AgCuAl3 (I4mm)

The starting structure is that of Al (Fm-3m), with 1/5 of the Al replaced by Ag and 1/5 of the Al replaced by Cu in one ordered arrangement.

Method
We optimised the atoms and lattice with plane-wave PBEsol in our DFT code, keeping the symmetry. For comparison we relaxed it with the hybrid HSE06 (our DFT code), the machine-learned potential MACE-MPA-0 and mBEEF (VASP).

Computing times, on virtual CPUs of a shared AMD EPYC server
Method | k-points | One run
PBEsol (our DFT code) | 13×13×13 | 70 s on 1 CPU
r2SCAN (VASP) | 13×13×13 | not given
mBEEF (VASP) | 13×13×13 | not given
HSE06 (our DFT code) | 11×11×11 | 82 s on 8 CPUs
MACE-MPA-0 | n/a | under 1 s on 1 CPU
One run is the wall time to compute the 5-atom cell from scratch, at fixed geometry with those k-points, plus any analysis of its bands, orbitals and charges, which differs between methods.

PBEsol: This metal's shear constants change too much with the k-mesh or smearing to give. HSE06 tends to make a metal's bands too wide and its moments too large, so a GGA is often nearer to measurement. mBEEF is a meta-GGA that was fitted to molecules, solids and adsorption together. The density of states is a broadened average over interpolated bands, and can be 20% or more from the value at the Fermi level itself.

Structure
The crystal is tetragonal (I4mm). Its primitive cell in fractional coordinates:
a, b, c = 2.797, 2.797, 9.803 Å; α, β, γ = 98.2°, 81.8°, 90°
Al 0.9974 0.0026 0.0052
Al 0.3871 0.6129 0.2258
Al 0.2118 0.7882 0.5764
Cu 0.7983 0.2017 0.4034
Ag 0.6054 0.3946 0.7892

Properties
Property | PBEsol | HSE06 | MACE-MPA-0 | mBEEF
Formation energy (eV/atom) | −0.082 | −0.047 | −0.066 | −0.123
Volume per atom (Å³) | 15.02 | 15.48 | 15.40 | 14.99
Bulk modulus (GPa) | n/a | n/a | 92 | n/a
Density of states at E_F (states/eV per atom) | 0.34 | 0.32 | n/a | 0.33
Highest phonon at Γ (cm⁻¹) | 264 | 240 | 237 | n/a

It has no band gap in PBEsol. It has none in HSE06 either.

Stability
At 0 K, MACE-MPA-0 finds no imaginary vibration in a supercell of 80 atoms.